Relaxed structures: In3Se2

One point defect at a time was put into In3Se2: Se-on-In antisite (next to 3 In and 3 Se); Ar interstitial. The perfect cell has 35 atoms. Its lattice was held, and the atoms relaxed.

A neutral Se-on-In antisite (next to 3 In and 3 Se) in In3Se2 (R-3m), 35-atom cell, relaxed in r2SCAN:
{"group": "R3", "cell": {"a": 10.871, "c": 27.676}, "sites": [["In", "3a", 0, 0, 0.0003], ["In", "3a", 0, 0, 0.7951], ["In", "9b", 0.0452, 0.8078, 0.6683], ["In", "9b", 0.0495, 0.8098, 0.4605], ["In", "9b", 0.051, 0.8098, 0.8739], ["In", "9b", 0.1432, 0.4264, 0.2064], ["In", "9b", 0.1472, 0.4323, 0.9979], ["In", "9b", 0.1494, 0.4355, 0.7961], ["Se", "3a", 0, 0, 0.1823], ["Se", "3a", 0, 0, 0.406], ["Se", "3a", 0, 0, 0.5991], ["Se", "9b", 0.0398, 0.8, 0.0686], ["Se", "9b", 0.0528, 0.7893, 0.2698], ["Se", "9b", 0.1417, 0.4237, 0.597], ["Se", "9b", 0.1545, 0.4353, 0.4006]]}

A neutral Se-on-In antisite (next to 3 In and 3 Se) in In3Se2 (R-3m), 35-atom cell, relaxed in PBEsol:
{"group": "R3", "cell": {"a": 10.787, "c": 27.006}, "sites": [["In", "3a", 0, 0, 0.2043], ["In", "3a", 0, 0, 0.9999], ["In", "9b", 0.0466, 0.2301, 0.8701], ["In", "9b", 0.0474, 0.2348, 0.6681], ["In", "9b", 0.0498, 0.2403, 0.4611], ["In", "9b", 0.1411, 0.7117, 0.9991], ["In", "9b", 0.1433, 0.7168, 0.2058], ["In", "9b", 0.1438, 0.7176, 0.7935], ["Se", "3a", 0, 0, 0.4003], ["Se", "3a", 0, 0, 0.5961], ["Se", "3a", 0, 0, 0.8139], ["Se", "9b", 0.0505, 0.2319, 0.2666], ["Se", "9b", 0.0513, 0.2426, 0.0681], ["Se", "9b", 0.1271, 0.7183, 0.397], ["Se", "9b", 0.1361, 0.7091, 0.5991]]}

A neutral Ar interstitial in In3Se2 (R-3m), 35-atom cell, relaxed in r2SCAN:
36
Lattice="10.2719 3.5583 0 -2.0544 -10.6749 0 6.1631 -1.1861 -9.2252" pbc="T T T"
In 8.159 -4.633 -9.197
In 6.17 -8.569 -9.133
In 12.215 -4.658 -9.136
In 16.299 2.305 -9.099
In 12.59 0.14 -8.809
Se 10.124 -6.041 -7.267
Se 3.988 -9.533 -7.15
Se 5.993 -6.01 -7.245
Se 12.174 -2.4 -7.07
Se 8.159 -9.629 -7
Se 7.963 -2.521 -7.026
Se 14.361 1.183 -6.882
In 1.922 -10.633 -5.602
In 8.171 -7.294 -5.589
In 3.954 -7.16 -5.635
In 10.116 -3.513 -5.608
In 8.053 -0.095 -5.613
In 6.048 -3.731 -5.546
In 12.218 -0.084 -5.387
In 8.09 -4.897 -3.655
In 5.978 -8.372 -3.568
In 1.804 -8.328 -3.587
In 4.038 -4.874 -3.526
In 6.057 -1.386 -3.54
In 10.051 -1.205 -3.516
In 12.311 2.366 -3.489
Se 5.909 1.042 -2.323
Se -0.27 -9.484 -2.098
Se 4.011 -2.582 -2.062
Se 1.977 -6.007 -1.941
Se 6.017 -6.031 -1.927
Se 8.154 -2.443 -1.87
Se 10.079 1.112 -1.95
In 3.941 -6.632 -0.138
In 8.577 -0.392 -0.121
Ar 3.725 -0.159 -0.018

A neutral Ar interstitial in In3Se2 (R-3m), 35-atom cell, relaxed in PBEsol:
36
Lattice="10.1929 3.5309 0 -2.0386 -10.5928 0 6.1157 -1.177 -9.0019" pbc="T T T"
In 8.081 -4.652 -8.963
In 6.108 -8.456 -8.921
In 12.114 -4.651 -8.925
In 16.176 2.276 -8.907
In 12.378 0.073 -8.553
Se 3.955 -9.455 -7.053
Se 6.019 -6.008 -7.049
Se 10.069 -5.923 -7.05
Se 8.077 -9.528 -6.889
Se 7.868 -2.505 -6.904
Se 12.11 -2.397 -6.944
Se 14.264 1.199 -6.81
In 3.945 -7.139 -5.487
In 10.024 -3.483 -5.491
In 7.981 -0.082 -5.491
In 1.94 -10.552 -5.442
In 8.124 -7.203 -5.432
In 5.978 -3.721 -5.429
In 12.137 -0.061 -5.256
In 5.984 -8.294 -3.475
In 1.779 -8.232 -3.491
In 8.019 -4.812 -3.539
In 5.998 -1.395 -3.468
In 4.01 -4.87 -3.443
In 9.972 -1.201 -3.445
In 12.219 2.358 -3.391
Se 5.885 1.04 -2.259
Se -0.266 -9.391 -1.995
Se 3.98 -2.601 -1.974
Se 1.907 -5.928 -1.887
Se 10.054 1.136 -1.884
Se 6.011 -5.973 -1.848
Se 8.066 -2.459 -1.832
In 3.91 -6.591 -0.09
In 8.51 -0.369 -0.085
Ar 3.665 -0.209 -0.028
